Relaxed structures: NbWMoSi6

One point defect at a time was put into NbWMoSi6: Si vacancy (next to 3 Mo, 1 Nb, 5 Si and 1 W); Si vacancy (next to 1 Mo, 3 Nb, 5 Si and 1 W); O interstitial. The perfect cell has 27 atoms. Its lattice was held, and the atoms relaxed.

A neutral O interstitial in NbWMoSi6 (Fmm2), 27-atom cell, relaxed in PBEsol (VASP):
28
Lattice="3.4395 1.9739 -6.8265 -3.4395 -1.9739 -6.8265 -6.838 3.9479 0" pbc="T T T"
Si -4.511 2.616 -13.601
Si -3.326 0.673 -11.339
Si -7.915 3.26 -11.323
Si -3.352 3.25 -11.347
Si -5.671 4.462 -11.216
Si -6.799 1.308 -9.058
Si -2.225 1.297 -9.06
Si 0.075 2.601 -9.059
W -2.216 3.93 -9.053
Si -9.094 2.632 -9.044
Si -4.518 2.61 -9.049
W -6.802 3.93 -8.983
Si -4.492 5.255 -9.019
Si -3.519 0.681 -6.879
Mo -1.052 2.119 -6.918
Si -7.97 3.129 -6.864
Si -5.663 -0.654 -6.813
Mo -10.205 1.974 -6.784
Mo -5.695 2.001 -6.794
Si -3.363 3.288 -6.786
Si -5.591 4.619 -6.791
O -1.316 0.526 -5.705
Nb -4.489 -0.028 -4.525
Si -4.504 2.601 -4.533
Nb -2.196 3.877 -4.515
Si -2.339 1.305 -4.43
Nb -6.687 3.88 -4.412
W -1.089 1.946 -2.272
